Relaxed structures: SrAuAs

One point defect at a time was put into SrAuAs: As vacancy; Sr vacancy; Cu interstitial. The perfect cell has 24 atoms. Its lattice was held, and the atoms relaxed.

SrAuAs (P63/mmc), relaxed in r2SCAN+D4:
{"group": "P6_3/mmc", "cell": {"a": 4.478, "c": 8.457}, "sites": [["As", "2c", "1/3", "2/3", 0.25], ["Au", "2d", "1/3", "2/3", 0.75], ["Sr", "2a", 0, 0, 0]]}

A neutral As vacancy in SrAuAs (P63/mmc), 24-atom cell, spin-polarized, relaxed in r2SCAN:
{"group": "P-6m2", "cell": {"a": 8.978, "c": 8.522}, "sites": [["As", "1f", "2/3", "1/3", 0.5], ["As", "3j", 0.3368, 0.1684, 0], ["As", "3k", 0.1671, 0.3343, 0.5], ["Au", "1d", "1/3", "2/3", 0.5], ["Au", "1e", "2/3", "1/3", 0], ["Au", "3j", 0.1663, 0.3326, 0], ["Au", "3k", 0.3335, 0.1667, 0.5], ["Sr", "2g", 0, 0, 0.2526], ["Sr", "6n", 0.5005, 0.001, 0.2486]]}

A neutral As vacancy in SrAuAs (P63/mmc), 24-atom cell, spin-polarized, relaxed in PBEsol:
{"group": "P-6m2", "cell": {"a": 8.903, "c": 8.409}, "sites": [["As", "1a", 0, 0, 0], ["As", "3j", 0.0005, 0.5002, 0], ["As", "3k", 0.3308, 0.1654, 0.5], ["Au", "1b", 0, 0, 0.5], ["Au", "1c", "1/3", "2/3", 0], ["Au", "3j", 0.3327, 0.1664, 0], ["Au", "3k", 0.0029, 0.5014, 0.5], ["Sr", "2i", "2/3", "1/3", 0.2513], ["Sr", "6n", 0.1669, 0.3339, 0.2549]]}

A neutral As vacancy in SrAuAs (P63/mmc), 24-atom cell, spin-polarized, relaxed in r2SCAN+D4:
{"group": "P-6m2", "cell": {"a": 8.956, "c": 8.457}, "sites": [["As", "1f", "2/3", "1/3", 0.5], ["As", "3j", 0.5017, 0.0034, 0], ["As", "3k", 0.1662, 0.3324, 0.5], ["Au", "1b", 0, 0, 0.5], ["Au", "1e", "2/3", "1/3", 0], ["Au", "3j", 0.167, 0.334, 0], ["Au", "3k", 0.5001, 0.0002, 0.5], ["Sr", "2h", "1/3", "2/3", 0.2525], ["Sr", "6n", 0.334, 0.167, 0.2486]]}

A neutral Sr vacancy in SrAuAs (P63/mmc), 24-atom cell, relaxed in r2SCAN:
{"group": "P-3m1", "cell": {"a": 8.978, "c": 8.522}, "sites": [["As", "2d", "1/3", "2/3", 0.2467], ["As", "6i", 0.167, 0.3339, 0.7493], ["Au", "2d", "1/3", "2/3", 0.7433], ["Au", "6i", 0.1647, 0.3295, 0.2457], ["Sr", "1b", 0, 0, 0.5], ["Sr", "3e", 0, 0.5, 0], ["Sr", "3f", 0, 0.5, 0.5]]}

A neutral Sr vacancy in SrAuAs (P63/mmc), 24-atom cell, relaxed in PBEsol:
{"group": "P-3m1", "cell": {"a": 8.903, "c": 8.409}, "sites": [["As", "2d", "1/3", "2/3", 0.2472], ["As", "6i", 0.1666, 0.3333, 0.7507], ["Au", "2d", "1/3", "2/3", 0.7436], ["Au", "6i", 0.1651, 0.3301, 0.2457], ["Sr", "1b", 0, 0, 0.5], ["Sr", "3e", 0, 0.5, 0], ["Sr", "3f", 0, 0.5, 0.5]]}

A neutral Sr vacancy in SrAuAs (P63/mmc), 24-atom cell, relaxed in r2SCAN+D4:
{"group": "P-3m1", "cell": {"a": 8.956, "c": 8.457}, "sites": [["As", "2d", "1/3", "2/3", 0.7529], ["As", "6i", 0.1668, 0.3337, 0.2501], ["Au", "2d", "1/3", "2/3", 0.2563], ["Au", "6i", 0.1647, 0.3294, 0.7549], ["Sr", "1b", 0, 0, 0.5], ["Sr", "3e", 0, 0.5, 0], ["Sr", "3f", 0, 0.5, 0.5]]}

A neutral Cu interstitial in SrAuAs (P63/mmc), 24-atom cell, relaxed in r2SCAN:
25
Lattice="0 0 8.5215 8.9783 0 0 -4.4892 7.7755 0" pbc="T T T"
Au -0.135 2.67 2.039
As 4.506 5.174 2.023
Au 2.219 6.494 2.038
As 6.69 1.289 2.1
Au 4.453 2.576 2.129
As -0.016 5.225 2.1
Au -2.249 6.519 2.129
As 2.15 1.35 2.298
Sr 4.46 0.017 4.262
Cu 0.945 2.046 4.279
Sr -2.205 3.865 4.262
Sr 2.479 4.223 4.257
Sr 4.316 7.405 4.257
Au 2.311 1.257 6.389
Au 6.734 1.296 6.391
As 0.021 2.58 6.372
As 4.502 2.596 6.403
Au 0 5.183 6.391
As -2.242 6.466 6.403
Au 4.516 5.168 6.482
As 2.229 6.489 6.491
Sr 0.009 0.031 8.52
Sr 4.471 0.01 8.515
Sr 2.222 3.864 8.52
Sr 6.715 3.899 8.511

A neutral Cu interstitial in SrAuAs (P63/mmc), 24-atom cell, relaxed in PBEsol:
25
Lattice="0 0 8.4085 8.9028 0 0 -4.4514 7.7101 0" pbc="T T T"
Au -0.114 2.636 1.92
As 4.481 5.123 1.978
Au 2.215 6.431 1.987
As 6.645 1.272 2.098
Au 4.414 2.534 2.089
As -0.005 5.174 2.098
Au -2.214 6.475 2.089
As 2.123 1.345 2.353
Sr -2.185 3.832 4.204
Sr 2.496 4.142 4.192
Sr 4.339 7.332 4.192
Sr 0.008 7.706 4.202
Cu 0.697 2.168 4.251
Au 2.251 1.27 6.234
Au 6.683 1.267 6.3
As 4.464 2.557 6.311
Au 0.018 5.144 6.3
As -2.209 6.421 6.311
As -0.009 2.575 6.42
Au 4.496 5.114 6.396
As 2.231 6.422 6.412
Sr 0.027 0.016 8.403
Sr 4.426 0.014 8.387
Sr 2.225 3.824 8.403
Sr 6.651 3.87 8.397

A neutral Cu interstitial in SrAuAs (P63/mmc), 24-atom cell, relaxed in r2SCAN+D4:
25
Lattice="0 0 8.4569 8.9559 0 0 -4.4779 7.756 0" pbc="T T T"
Au -0.133 2.662 2.011
As 4.496 5.16 2.004
Au 2.216 6.477 2.014
As 6.675 1.285 2.094
Au 4.443 2.569 2.111
As -0.014 5.211 2.094
Au -2.242 6.502 2.111
As 2.147 1.346 2.27
Sr 4.452 0.015 4.23
Cu 0.941 2.042 4.244
Sr -2.203 3.857 4.228
Sr 2.471 4.212 4.225
Sr 4.305 7.388 4.225
Au 2.305 1.255 6.345
Au 6.717 1.293 6.343
As 0.019 2.574 6.332
Au 0 5.17 6.343
As 4.49 2.59 6.352
Au 4.502 5.157 6.439
As -2.237 6.45 6.352
As 2.221 6.474 6.446
Sr 6.699 3.889 8.444
Sr 0.011 0.032 8.456
Sr 4.457 0.012 8.454
Sr 2.217 3.853 8.456
